Relaxed structures: SrCaY2Au4Zn4

Biaxial strain was applied to SrCaY2Au4Zn4 in the (001) plane. Positive strain is tensile. Indices refer to the conventional cell of the ordered crystal (C2/m). The atoms and the rest of the lattice relaxed, so that the only stress is the imposed one.

SrCaY2Au4Zn4 (C2/m), relaxed in r2SCAN (our DFT code):
{"group": "C2/m", "cell": {"a": 16.981, "b": 4.521, "c": 7.805, "beta": 117.19}, "sites": [["Au", "4i", 0.1398, 0.5, 0.3063], ["Au", "4i", 0.1414, 0, 0.809], ["Ca", "2a", 0, 0, 0], ["Sr", "2d", 0, 0.5, 0.5], ["Y", "4i", 0.2481, 0, 0.2453], ["Zn", "4i", 0.135, 0.5, 0.9698], ["Zn", "4i", 0.1417, 0, 0.4735]]}

SrCaY2Au4Zn4 (C2/m), relaxed in SOGGA (VASP):
{"group": "C2/m", "cell": {"a": 16.572, "b": 4.494, "c": 7.775, "beta": 117.87}, "sites": [["Au", "4i", 0.141, 0.5, 0.3072], ["Au", "4i", 0.1426, 0, 0.8099], ["Ca", "2a", 0, 0, 0], ["Sr", "2d", 0, 0.5, 0.5], ["Y", "4i", 0.2484, 0, 0.2456], ["Zn", "4i", 0.1367, 0.5, 0.9715], ["Zn", "4i", 0.1436, 0, 0.4755]]}

SrCaY2Au4Zn4 (C2/m), relaxed in r2SCAN+D3(BJ)-ATM (our DFT code):
{"group": "C2/m", "cell": {"a": 16.835, "b": 4.51, "c": 7.79, "beta": 117.41}, "sites": [["Au", "4i", 0.1393, 0.5, 0.3056], ["Au", "4i", 0.1409, 0, 0.8085], ["Ca", "2a", 0, 0, 0], ["Sr", "2d", 0, 0.5, 0.5], ["Y", "4i", 0.2481, 0, 0.2452], ["Zn", "4i", 0.1345, 0.5, 0.9693], ["Zn", "4i", 0.1414, 0, 0.4732]]}

SrCaY2Au4Zn4 (C2/m), relaxed in HISS (our DFT code):
{"group": "C2/m", "cell": {"a": 17.069, "b": 4.566, "c": 7.859, "beta": 117.18}, "sites": [["Au", "4i", 0.141, 0.5, 0.308], ["Au", "4i", 0.1424, 0, 0.8101], ["Ca", "2a", 0, 0, 0], ["Sr", "2d", 0, 0.5, 0.5], ["Y", "4i", 0.2478, 0, 0.2444], ["Zn", "4i", 0.1358, 0.5, 0.9701], ["Zn", "4i", 0.1428, 0, 0.4745]]}

SrCaY2Au4Zn4 (C2/m), -2.4% biaxial strain in the (001) plane, relaxed in r2SCAN (our DFT code):
{"group": "C2/m", "cell": {"a": 16.574, "b": 4.412, "c": 7.925, "beta": 116.0}, "sites": [["Au", "4i", 0.1387, 0.5, 0.304], ["Au", "4i", 0.1401, 0, 0.8075], ["Ca", "2a", 0, 0, 0], ["Sr", "2d", 0, 0.5, 0.5], ["Y", "4i", 0.2476, 0, 0.2417], ["Zn", "4i", 0.1327, 0.5, 0.9703], ["Zn", "4i", 0.1436, 0, 0.4783]]}

SrCaY2Au4Zn4 (C2/m), -2.4% biaxial strain in the (001) plane, relaxed in PBEsol (our DFT code):
{"group": "C2/m", "cell": {"a": 16.284, "b": 4.391, "c": 7.901, "beta": 116.47}, "sites": [["Au", "4i", 0.1392, 0.5, 0.3046], ["Au", "4i", 0.1403, 0, 0.8078], ["Ca", "2a", 0, 0, 0], ["Sr", "2d", 0, 0.5, 0.5], ["Y", "4i", 0.2477, 0, 0.2411], ["Zn", "4i", 0.1331, 0.5, 0.9711], ["Zn", "4i", 0.1451, 0, 0.48]]}

SrCaY2Au4Zn4 (C2/m), -2.4% biaxial strain in the (001) plane, relaxed in HISS (our DFT code):
{"group": "C2/m", "cell": {"a": 16.656, "b": 4.455, "c": 7.99, "beta": 116.15}, "sites": [["Au", "4i", 0.1396, 0.5, 0.3046], ["Au", "4i", 0.1413, 0, 0.8081], ["Ca", "2a", 0, 0, 0], ["Sr", "2d", 0, 0.5, 0.5], ["Y", "4i", 0.2474, 0, 0.2416], ["Zn", "4i", 0.1339, 0.5, 0.9707], ["Zn", "4i", 0.1444, 0, 0.4787]]}

SrCaY2Au4Zn4 (C2/m), -2.4% biaxial strain in the (001) plane, relaxed in HSE06 (our DFT code):
{"group": "C2/m", "cell": {"a": 16.634, "b": 4.459, "c": 8.001, "beta": 116.13}, "sites": [["Au", "4i", 0.1396, 0.5, 0.3043], ["Au", "4i", 0.1413, 0, 0.808], ["Ca", "2a", 0, 0, 0], ["Sr", "2d", 0, 0.5, 0.5], ["Y", "4i", 0.2474, 0, 0.2409], ["Zn", "4i", 0.1335, 0.5, 0.9704], ["Zn", "4i", 0.1446, 0, 0.4788]]}

SrCaY2Au4Zn4 (C2/m), -1.2% biaxial strain in the (001) plane, relaxed in r2SCAN (our DFT code):
{"group": "C2/m", "cell": {"a": 16.779, "b": 4.466, "c": 7.859, "beta": 116.56}, "sites": [["Au", "4i", 0.1395, 0.5, 0.3055], ["Au", "4i", 0.1407, 0, 0.8084], ["Ca", "2a", 0, 0, 0], ["Sr", "2d", 0, 0.5, 0.5], ["Y", "4i", 0.2479, 0, 0.2434], ["Zn", "4i", 0.1337, 0.5, 0.9699], ["Zn", "4i", 0.1425, 0, 0.4758]]}

SrCaY2Au4Zn4 (C2/m), -1.2% biaxial strain in the (001) plane, relaxed in PBEsol (our DFT code):
{"group": "C2/m", "cell": {"a": 16.485, "b": 4.445, "c": 7.835, "beta": 117.01}, "sites": [["Au", "4i", 0.1399, 0.5, 0.306], ["Au", "4i", 0.1412, 0, 0.8088], ["Ca", "2a", 0, 0, 0], ["Sr", "2d", 0, 0.5, 0.5], ["Y", "4i", 0.2481, 0, 0.2434], ["Zn", "4i", 0.1344, 0.5, 0.9709], ["Zn", "4i", 0.1437, 0, 0.4772]]}

SrCaY2Au4Zn4 (C2/m), -1.2% biaxial strain in the (001) plane, relaxed in HISS (our DFT code):
{"group": "C2/m", "cell": {"a": 16.862, "b": 4.51, "c": 7.914, "beta": 116.61}, "sites": [["Au", "4i", 0.1405, 0.5, 0.3067], ["Au", "4i", 0.1418, 0, 0.8092], ["Ca", "2a", 0, 0, 0], ["Sr", "2d", 0, 0.5, 0.5], ["Y", "4i", 0.2476, 0, 0.2427], ["Zn", "4i", 0.1345, 0.5, 0.9701], ["Zn", "4i", 0.1435, 0, 0.4766]]}

SrCaY2Au4Zn4 (C2/m), -1.2% biaxial strain in the (001) plane, relaxed in HSE06 (our DFT code):
{"group": "C2/m", "cell": {"a": 16.84, "b": 4.514, "c": 7.929, "beta": 116.64}, "sites": [["Au", "4i", 0.1405, 0.5, 0.3065], ["Au", "4i", 0.1418, 0, 0.8091], ["Ca", "2a", 0, 0, 0], ["Sr", "2d", 0, 0.5, 0.5], ["Y", "4i", 0.2476, 0, 0.2423], ["Zn", "4i", 0.1342, 0.5, 0.97], ["Zn", "4i", 0.1436, 0, 0.4765]]}

SrCaY2Au4Zn4 (C2/m), +1.2% biaxial strain in the (001) plane, relaxed in r2SCAN (our DFT code):
{"group": "C2/m", "cell": {"a": 16.954, "b": 4.575, "c": 7.761, "beta": 116.28}, "sites": [["Au", "4i", 0.14, 0.5, 0.9736], ["Au", "4i", 0.1421, 0, 0.4748], ["Ca", "2a", 0, 0, 0], ["Sr", "2d", 0, 0.5, 0.5], ["Y", "4i", 0.2483, 0, 0.2494], ["Zn", "4i", 0.1367, 0.5, 0.3036], ["Zn", "4i", 0.1411, 0, 0.8108]]}

SrCaY2Au4Zn4 (C2/m), +1.2% biaxial strain in the (001) plane, relaxed in PBEsol (our DFT code):
{"group": "C2/m", "cell": {"a": 16.634, "b": 4.553, "c": 7.736, "beta": 116.66}, "sites": [["Au", "4i", 0.1403, 0.5, 0.9743], ["Au", "4i", 0.1428, 0, 0.4758], ["Ca", "2a", 0, 0, 0], ["Sr", "2d", 0, 0.5, 0.5], ["Y", "4i", 0.2485, 0, 0.2492], ["Zn", "4i", 0.138, 0.5, 0.305], ["Zn", "4i", 0.142, 0, 0.8116]]}

SrCaY2Au4Zn4 (C2/m), +1.2% biaxial strain in the (001) plane, relaxed in HISS (our DFT code):
{"group": "C2/m", "cell": {"a": 17.063, "b": 4.62, "c": 7.819, "beta": 116.41}, "sites": [["Au", "4i", 0.1412, 0.5, 0.9742], ["Au", "4i", 0.1432, 0, 0.4756], ["Ca", "2a", 0, 0, 0], ["Sr", "2d", 0, 0.5, 0.5], ["Y", "4i", 0.2481, 0, 0.2495], ["Zn", "4i", 0.1376, 0.5, 0.3047], ["Zn", "4i", 0.1423, 0, 0.8118]]}

SrCaY2Au4Zn4 (C2/m), +1.2% biaxial strain in the (001) plane, relaxed in HSE06 (our DFT code):
{"group": "C2/m", "cell": {"a": 17.026, "b": 4.624, "c": 7.835, "beta": 116.48}, "sites": [["Au", "4i", 0.1411, 0.5, 0.9742], ["Au", "4i", 0.1432, 0, 0.4756], ["Ca", "2a", 0, 0, 0], ["Sr", "2d", 0, 0.5, 0.5], ["Y", "4i", 0.2481, 0, 0.2495], ["Zn", "4i", 0.1374, 0.5, 0.3042], ["Zn", "4i", 0.1421, 0, 0.8116]]}

SrCaY2Au4Zn4 (C2/m), +2.4% biaxial strain in the (001) plane, relaxed in r2SCAN (our DFT code):
{"group": "C2/m", "cell": {"a": 16.902, "b": 4.629, "c": 7.717, "beta": 115.12}, "sites": [["Au", "4i", 0.14, 0.5, 0.9739], ["Au", "4i", 0.1427, 0, 0.4758], ["Ca", "2a", 0, 0, 0], ["Sr", "2d", 0, 0.5, 0.5], ["Y", "4i", 0.2484, 0, 0.248], ["Zn", "4i", 0.1385, 0.5, 0.307], ["Zn", "4i", 0.1409, 0, 0.8121]]}

SrCaY2Au4Zn4 (C2/m), +2.4% biaxial strain in the (001) plane, relaxed in PBEsol (our DFT code):
{"group": "C2/m", "cell": {"a": 16.586, "b": 4.607, "c": 7.691, "beta": 115.51}, "sites": [["Au", "4i", 0.1403, 0.5, 0.9748], ["Au", "4i", 0.1435, 0, 0.4771], ["Ca", "2a", 0, 0, 0], ["Sr", "2d", 0, 0.5, 0.5], ["Y", "4i", 0.2486, 0, 0.2474], ["Zn", "4i", 0.1402, 0.5, 0.3091], ["Zn", "4i", 0.1417, 0, 0.8129]]}

SrCaY2Au4Zn4 (C2/m), +2.4% biaxial strain in the (001) plane, relaxed in SOGGA (VASP):
{"group": "C2/m", "cell": {"a": 16.477, "b": 4.601, "c": 7.687, "beta": 115.72}, "sites": [["Au", "4i", 0.1409, 0.5, 0.9757], ["Au", "4i", 0.1445, 0, 0.4782], ["Ca", "2a", 0, 0, 0], ["Sr", "2d", 0, 0.5, 0.5], ["Y", "4i", 0.2487, 0, 0.247], ["Zn", "4i", 0.1413, 0.5, 0.3104], ["Zn", "4i", 0.1424, 0, 0.8135]]}

SrCaY2Au4Zn4 (C2/m), +2.4% biaxial strain in the (001) plane, relaxed in r2SCAN+D3(BJ)-ATM (our DFT code):
{"group": "C2/m", "cell": {"a": 16.765, "b": 4.618, "c": 7.692, "beta": 115.31}, "sites": [["Au", "4i", 0.1393, 0.5, 0.9731], ["Au", "4i", 0.142, 0, 0.475], ["Ca", "2a", 0, 0, 0], ["Sr", "2d", 0, 0.5, 0.5], ["Y", "4i", 0.2484, 0, 0.2482], ["Zn", "4i", 0.1378, 0.5, 0.3061], ["Zn", "4i", 0.1406, 0, 0.8117]]}

SrCaY2Au4Zn4 (C2/m), +2.4% biaxial strain in the (001) plane, relaxed in HISS (our DFT code):
{"group": "C2/m", "cell": {"a": 16.994, "b": 4.674, "c": 7.78, "beta": 115.23}, "sites": [["Au", "4i", 0.1411, 0.5, 0.9745], ["Au", "4i", 0.144, 0, 0.4768], ["Ca", "2a", 0, 0, 0], ["Sr", "2d", 0, 0.5, 0.5], ["Y", "4i", 0.2483, 0, 0.2477], ["Zn", "4i", 0.1397, 0.5, 0.3085], ["Zn", "4i", 0.142, 0, 0.813]]}

SrCaY2Au4Zn4 (C2/m), +2.4% biaxial strain in the (001) plane, relaxed in HSE06 (our DFT code):
{"group": "C2/m", "cell": {"a": 16.963, "b": 4.678, "c": 7.798, "beta": 115.33}, "sites": [["Au", "4i", 0.141, 0.5, 0.9745], ["Au", "4i", 0.1439, 0, 0.4767], ["Ca", "2a", 0, 0, 0], ["Sr", "2d", 0, 0.5, 0.5], ["Y", "4i", 0.2483, 0, 0.2477], ["Zn", "4i", 0.1395, 0.5, 0.3078], ["Zn", "4i", 0.1418, 0, 0.8126]]}

SrCaY2Au4Zn4 (C2/m), +2.4% biaxial strain in the (001) plane, other dimensions held, relaxed in r2SCAN (our DFT code):
{"group": "C2/m", "cell": {"a": 17.16, "b": 4.629, "c": 7.844, "beta": 116.26}, "sites": [["Au", "4i", 0.1418, 0.5, 0.9753], ["Au", "4i", 0.1436, 0, 0.4764], ["Ca", "2a", 0, 0, 0], ["Sr", "2d", 0, 0.5, 0.5], ["Y", "4i", 0.2482, 0, 0.2493], ["Zn", "4i", 0.1385, 0.5, 0.3053], ["Zn", "4i", 0.1426, 0, 0.812]]}

SrCaY2Au4Zn4 (C2/m), +2.4% biaxial strain in the (001) plane, other dimensions held, relaxed in PBEsol (our DFT code):
{"group": "C2/m", "cell": {"a": 16.847, "b": 4.607, "c": 7.822, "beta": 116.67}, "sites": [["Au", "4i", 0.1424, 0.5, 0.9764], ["Au", "4i", 0.1447, 0, 0.4778], ["Ca", "2a", 0, 0, 0], ["Sr", "2d", 0, 0.5, 0.5], ["Y", "4i", 0.2484, 0, 0.249], ["Zn", "4i", 0.1403, 0.5, 0.3073], ["Zn", "4i", 0.1438, 0, 0.8131]]}

SrCaY2Au4Zn4 (C2/m), +2.4% biaxial strain in the (001) plane, other dimensions held, relaxed in HISS (our DFT code):
{"group": "C2/m", "cell": {"a": 17.261, "b": 4.674, "c": 7.901, "beta": 116.36}, "sites": [["Au", "4i", 0.1429, 0.5, 0.9757], ["Au", "4i", 0.1448, 0, 0.4772], ["Ca", "2a", 0, 0, 0], ["Sr", "2d", 0, 0.5, 0.5], ["Y", "4i", 0.248, 0, 0.2493], ["Zn", "4i", 0.1394, 0.5, 0.3065], ["Zn", "4i", 0.1437, 0, 0.8131]]}

SrCaY2Au4Zn4 (C2/m), +2.4% biaxial strain in the (001) plane, other dimensions held, relaxed in HSE06 (our DFT code):
{"group": "C2/m", "cell": {"a": 17.241, "b": 4.678, "c": 7.916, "beta": 116.46}, "sites": [["Au", "4i", 0.1429, 0.5, 0.9758], ["Au", "4i", 0.1447, 0, 0.4771], ["Ca", "2a", 0, 0, 0], ["Sr", "2d", 0, 0.5, 0.5], ["Y", "4i", 0.248, 0, 0.2494], ["Zn", "4i", 0.1392, 0.5, 0.3059], ["Zn", "4i", 0.1436, 0, 0.8128]]}
